Relaxed structures: Cd4Hg2SeSTe4

In Cd4Hg2SeSTe4, every Cd atom was replaced by Mg or Zn. Each began in the structure of Cd4Hg2SeSTe4, and the atoms and the lattice relaxed within its symmetry.

Mg4Hg2SeSTe4 (C2), relaxed in PBEsol (Quantum ESPRESSO):
{"group": "C2", "cell": {"a": 6.31, "b": 18.532, "c": 6.31, "beta": 90.24}, "sites": [["Hg", "4c", 0.2492, 0.7614, 0.746], ["Mg", "4c", 0.2391, 0.9042, 0.2614], ["Mg", "4c", 0.2483, 0.5813, 0.2467], ["S", "2b", 0, 0.8371, 0.5], ["Se", "2a", 0, 0.3409, 0], ["Te", "2a", 0, 0.6715, 0], ["Te", "2a", 0, 0.9932, 0], ["Te", "2b", 0, 0.1695, 0.5], ["Te", "2b", 0, 0.4938, 0.5]]}

Zn4Hg2SeSTe4 (C2), relaxed in PBEsol (Quantum ESPRESSO):
{"group": "C2", "cell": {"a": 6.034, "b": 18.131, "c": 6.034, "beta": 90.54}, "sites": [["Hg", "4c", 0.2482, 0.7388, 0.7555], ["S", "2a", 0, 0.6569, 0], ["Se", "2b", 0, 0.1548, 0.5], ["Te", "2a", 0, 0.0056, 0], ["Te", "2a", 0, 0.3397, 0], ["Te", "2b", 0, 0.5064, 0.5], ["Te", "2b", 0, 0.8376, 0.5], ["Zn", "4c", 0.2392, 0.5893, 0.2386], ["Zn", "4c", 0.2485, 0.9213, 0.2537]]}

Zn4Hg2SeSTe4 (C2), held on the lattice of Cd4Hg2SeSTe4, relaxed in r2SCAN (VASP):
{"group": "C2", "cell": {"a": 6.412, "b": 19.011, "c": 6.412, "beta": 90.01}, "sites": [["Hg", "4c", 0.2411, 0.2586, 0.2433], ["S", "2b", 0, 0.8437, 0.5], ["Se", "2a", 0, 0.346, 0], ["Te", "2a", 0, 0.6622, 0], ["Te", "2a", 0, 0.9948, 0], ["Te", "2b", 0, 0.1608, 0.5], ["Te", "2b", 0, 0.4946, 0.5], ["Zn", "4c", 0.2292, 0.9121, 0.2698], ["Zn", "4c", 0.2471, 0.5782, 0.2482]]}

Zn4Hg2SeSTe4 (C2), held on the lattice of Cd4Hg2SeSTe4, relaxed in PBEsol (Quantum ESPRESSO):
{"group": "C2", "cell": {"a": 6.351, "b": 18.903, "c": 6.352, "beta": 90.02}, "sites": [["Hg", "4c", 0.2471, 0.7403, 0.7506], ["S", "2b", 0, 0.1571, 0.5], ["Se", "2a", 0, 0.6552, 0], ["Te", "2a", 0, 0.0055, 0], ["Te", "2a", 0, 0.3375, 0], ["Te", "2b", 0, 0.5052, 0.5], ["Te", "2b", 0, 0.8389, 0.5], ["Zn", "4c", 0.2343, 0.0886, 0.7343], ["Zn", "4c", 0.2481, 0.4214, 0.753]]}
